Tetragonal CaZrO2I2 from first principles

CaZrO2I2 was derived from SrZrO2I2 (P4mm; itself made from LaOI by substitution) by replacing Sr by Ca.

The geometry is from PBE+D3(BJ) (VASP, 520 eV cutoff) under symmetry constraints. Single-point runs followed with the hybrid HSE06@PBE (GPAW). Values from the machine-learned potential SevenNet-0+D3(BJ) follow a separate relaxation.

Computing times, on virtual CPUs of a shared server
Method | k-points | One run
PBE+D3(BJ) (VASP) | 7×7×3 | not given
HSE06@PBE (GPAW) | 4×4×2 | 2.1 min on 2 CPUs
SevenNet-0+D3(BJ) | n/a | under 1 s on 1 CPU
One run is the wall time to compute the 6-atom cell from scratch, at fixed geometry with those k-points, plus any analysis of its bands, orbitals and charges, which differs between methods.

A machine-learned potential finds that this structure, once disturbed, distorts and gains at least 38 meV per atom. Spin-orbit coupling is left out of the properties listed below, though the crystal holds I. The formation energy's elemental references include the I2 molecule.

data_CaZrO2I2
_symmetry_space_group_name_H-M 'P4mm'
_symmetry_Int_Tables_number 99
_cell_length_a 3.806
_cell_length_b 3.806
_cell_length_c 9.098
_cell_angle_alpha 90
_cell_angle_beta 90
_cell_angle_gamma 90
loop_
_atom_site_label
_atom_site_fract_x
_atom_site_fract_y
_atom_site_fract_z
O1 0 0.5 0.0167
Ca1 0 0 0.8629
Zr1 0.5 0.5 0.1073
I1 0.5 0.5 0.6714
I2 0 0 0.325

Property | Method and value
Band gap (eV) | PBE+D3(BJ) gives 1.02, HSE06@PBE gives 2.10
Formation energy (eV/atom) | PBE+D3(BJ) gives −2.591, SevenNet-0+D3(BJ) gives −2.610
Volume per atom (Å³) | PBE+D3(BJ) gives 21.97, SevenNet-0+D3(BJ) gives 21.66
Bulk modulus (GPa) | SevenNet-0+D3(BJ) gives 34
Harmonic-mean electron mass (m_e) | PBE+D3(BJ) gives 0.791

In PBE+D3(BJ) the gap is indirect; the valence edge is mainly I p; the conduction edge is mainly Zr d.

At 0 K, PBE+D3(BJ) finds a vibration that is very soft or unstable.